Tetragonal CdPbAs2 from first principles

The starting structure is that of CdSnAs2 (P-4m2), with Sn replaced by Pb.

How was it computed?
PBE: plane-wave DFT (VASP), gave the structure
PET-MAD-S 1.6: machine-learned potential, relaxed for itself
PBEsol: plane-wave DFT (GPAW), relaxed for itself

Computing times, on virtual CPUs of a shared server
Method | k-points | One run
PBE (VASP) | 8×8×6 | not given
PBEsol (GPAW) | 8×8×6 | 78 s on 2 CPUs
SCAN (GPAW) | 8×8×6 | 3.6 min on 2 CPUs
PET-MAD-S 1.6 | n/a | under 1 s on 1 CPU
One run is the wall time to compute the 4-atom cell from scratch, at fixed geometry with those k-points, plus any analysis of its bands, orbitals and charges, which differs between methods.

The density of states is a broadened average over interpolated bands, and can be 20% or more from the value at the Fermi level itself. The orbitals' densities at the program's own Fermi level add up to more than the PBE density of states. Two such values in three are over 10% too low, and some by half. The Fermi velocity is from interpolated bands, which at times puts it 10 to 20% too low.

Where are the atoms?
The crystal is tetragonal (P-4m2). Its primitive cell in extended XYZ format, in Å:
4
Lattice="4.4672 0 0 0 4.4672 0 0 0 6.2478" pbc="T T T"
As 0 2.234 1.47
As 2.234 0 4.778
Cd 0 0 0
Pb 2.234 2.234 3.124

What is known of its stability?
At 0 K, PBE finds no imaginary vibration at the zone centre.

What does the calculation predict?
Property | PBE | PET-MAD-S 1.6 | PBEsol
Formation energy (eV/atom) | 0.019 | −0.055 | 0.070
Volume per atom (Å³) | 31.17 | 29.91 | 29.34
Bulk modulus (GPa) | 42 | 50 | n/a
Density of states at E_F (states/eV per atom) | 0.17 | n/a | 0.14
Shear modulus (GPa) | 17 | 19 | n/a
Debye temperature from elasticity (K) | 173 | 182 | n/a
Highest phonon at Γ (cm⁻¹) | 184 | 198 | n/a
Mean Fermi velocity (10⁵ m/s) | 4.0 | n/a | n/a

It has no band gap in PBE, and the states at the Fermi level are mainly As p.